Relaxed structures: AlB5N6

In AlB5N6, every N atom was replaced by P, As or Sb. Each began in the structure of AlB5N6, and the atoms and the lattice relaxed within its symmetry.

AlB5N6 (P-62m), unstable to distortion according to a learned potential, relaxed in PBE+D3(BJ) (GPAW):
{"group": "P-62m", "cell": {"a": 4.527, "c": 6.555}, "sites": [["Al", "1b", 0, 0, 0.5], ["B", "1a", 0, 0, 0], ["B", "2c", "1/3", "2/3", 0], ["B", "2d", "1/3", "2/3", 0.5], ["N", "3f", 0, 0.6669, 0], ["N", "3g", 0, 0.3827, 0.5]]}

AlB5P6 (P-62m), unstable to distortion according to a learned potential, relaxed in PBE+D3(BJ) (GPAW):
{"group": "P-62m", "cell": {"a": 5.765, "c": 6.8}, "sites": [["Al", "1b", 0, 0, 0.5], ["B", "1a", 0, 0, 0], ["B", "2c", "1/3", "2/3", 0], ["B", "2d", "1/3", "2/3", 0.5], ["P", "3f", 0, 0.6662, 0], ["P", "3g", 0, 0.3771, 0.5]]}

AlB5As6 (P-62m), unstable to distortion according to a learned potential, relaxed in PBE+D3(BJ) (GPAW):
{"group": "P-62m", "cell": {"a": 6.059, "c": 6.982}, "sites": [["Al", "1b", 0, 0, 0.5], ["As", "3f", 0, 0.6662, 0], ["As", "3g", 0, 0.3736, 0.5], ["B", "1a", 0, 0, 0], ["B", "2c", "1/3", "2/3", 0], ["B", "2d", "1/3", "2/3", 0.5]]}

AlB5Sb6 (P-62m), unstable to distortion according to a learned potential, relaxed in PBE+D3(BJ) (GPAW):
{"group": "P-62m", "cell": {"a": 6.635, "c": 7.154}, "sites": [["Al", "1b", 0, 0, 0.5], ["B", "1a", 0, 0, 0], ["B", "2c", "1/3", "2/3", 0], ["B", "2d", "1/3", "2/3", 0.5], ["Sb", "3f", 0, 0.6659, 0], ["Sb", "3g", 0, 0.3721, 0.5]]}
